TmV2Fe10 (Immm)

The starting structure is Materials Project mp-1216988.

VASP relaxed the atoms and the lattice in PBE, with PBE PAW potentials (V_pv, Fe_pv, Tm_3), a 520 eV cutoff, Gaussian smearing of 0.1 eV and 6×6×6 k-points along the computed cell's own vectors. The spins are collinear and spin–orbit coupling is left out, so no moment has an orbital part. An atom's moment is the part within a sphere round it, so the atoms' moments needn't add up to the cell's. In a test, such moments on V to Ni lay typically 0.2 to 0.4 μB from measured ordered moments. In a test, a search of spin orders like the one below ended with antiparallel spins for three in four known antiferromagnets, and with parallel ones for seven in eight ferromagnets.

Computing times, on virtual CPUs of a shared Intel Xeon server
Method | k-points | Work | Runs | Total CPU time
PBE (VASP) | 6×6×6 | 1 cell of 13 atoms, relaxed | 6 | 50 h
A total includes any relaxation, mostly from another method's geometry, and further runs for band edges, spin states, other properties or references, whose cells and meshes can differ.

The 4f electrons of Tm are frozen in the core, as in Tm³⁺, so no computed moment includes theirs. By Hund's rules the free ion has 7 μB, from spin and orbit together, and a crystal's field can lower that. The PBE formation energy is against the pure elements, each relaxed by the same method, and has no fitted corrections. In a test on known compounds, such values lay typically 0.05 eV per atom from measured enthalpies, and over 0.18 in one case of ten. It doesn't show whether the crystal is stable against other compounds.

The crystal is orthorhombic, Immm (No. 71), with a = 4.672 Å, b = 8.385 Å, c = 8.465 Å. These and the sites are of the conventional cell, and the computed one has 13 atoms.

Element | Site | Position | Spin moment in PBE, without the 4f electrons of Tm (μB)
V | 4i | 0, 0, 0.3589 | −1.00
Fe | 4h | 1/2, 0.2236, 0 | 2.03
Fe | 4j | 1/2, 0, 0.2270 | 1.98
Fe | 8k | 1/4, 1/4, 1/4 | 1.69
Fe | 4g | 0, 0.3585, 0 | 2.37
Tm | 2a | 0, 0, 0 | −0.38

Net spin moment of the 13-atom cell, without the 4f electrons of Tm: PBE gives 16.56 μB
Formation energy: PBE gives −0.084 eV/atom
Volume: PBE gives 12.75 Å³ per atom

In PBE the state given has antiparallel spins that don't cancel, and no gap or one of under 0.1 eV. Its spins started with sizes of 2.5 μB on V and 3 μB on Fe. The crystal was first relaxed from a start with parallel spins, and two other patterns of signs were then tried at that geometry. The first state is the one given. The nearest other had antiparallel spins that cancel, and lay 90 meV per atom of Fe or V above it. An order that wasn't tried may lie lower. The relaxation kept the symmetry of the atoms and their starting spins. Any distortions of under 0.02 Å were then averaged out.